Relaxed structures: In2NP

One point defect at a time was put into In2NP: P vacancy; P-on-In antisite (next to 1 N). The perfect cell has 28 atoms. Its lattice was held, and the atoms relaxed.

A neutral P vacancy in In2NP (R3m), 28-atom cell, relaxed in r2SCAN (VASP):
{"group": "R3", "cell": {"a": 10.163, "c": 19.156}, "sites": [["In", "3a", 0, 0, 0.0241], ["In", "3a", 0, 0, 0.4869], ["In", "9b", 0.0485, 0.2399, 0.6748], ["In", "9b", 0.0628, 0.247, 0.1573], ["In", "9b", 0.1384, 0.71, 0.0109], ["In", "9b", 0.174, 0.7027, 0.4867], ["N", "3a", 0, 0, 0.3734], ["N", "9b", 0.0503, 0.2386, 0.0421], ["N", "9b", 0.1473, 0.7143, 0.3736], ["P", "9b", 0.0658, 0.2512, 0.5411], ["P", "9b", 0.1435, 0.7306, 0.8762]]}

A neutral P-on-In antisite (next to 1 N) in In2NP (R3m), 28-atom cell, relaxed in r2SCAN (VASP):
{"group": "R3", "cell": {"a": 10.163, "c": 19.156}, "sites": [["In", "3a", 0, 0, 0.1533], ["In", "9b", 0.0455, 0.2342, 0.82], ["In", "9b", 0.0562, 0.241, 0.2963], ["In", "9b", 0.1342, 0.7173, 0.1563], ["In", "9b", 0.1415, 0.7173, 0.6307], ["N", "3a", 0, 0, 0.5391], ["N", "9b", 0.0452, 0.2362, 0.1831], ["N", "9b", 0.1423, 0.7124, 0.5172], ["P", "3a", 0, 0, 0.0195], ["P", "3a", 0, 0, 0.6255], ["P", "9b", 0.039, 0.2066, 0.6782], ["P", "9b", 0.1501, 0.7239, 0.0224]]}

A neutral P-on-In antisite (next to 1 N) in In2NP (R3m), 28-atom cell, relaxed in PBEsol (VASP):
{"group": "R3", "cell": {"a": 10.102, "c": 19.151}, "sites": [["In", "3a", 0, 0, 0.4183], ["In", "9b", 0.0503, 0.8022, 0.0817], ["In", "9b", 0.0511, 0.8084, 0.6076], ["In", "9b", 0.1447, 0.4322, 0.418], ["In", "9b", 0.149, 0.4258, 0.9421], ["N", "3a", 0, 0, 0.0335], ["N", "9b", 0.0461, 0.8092, 0.721], ["N", "9b", 0.1421, 0.4304, 0.0552], ["P", "3a", 0, 0, 0.5517], ["P", "3a", 0, 0, 0.9461], ["P", "9b", 0.0577, 0.8168, 0.2153], ["P", "9b", 0.1651, 0.4598, 0.5593]]}
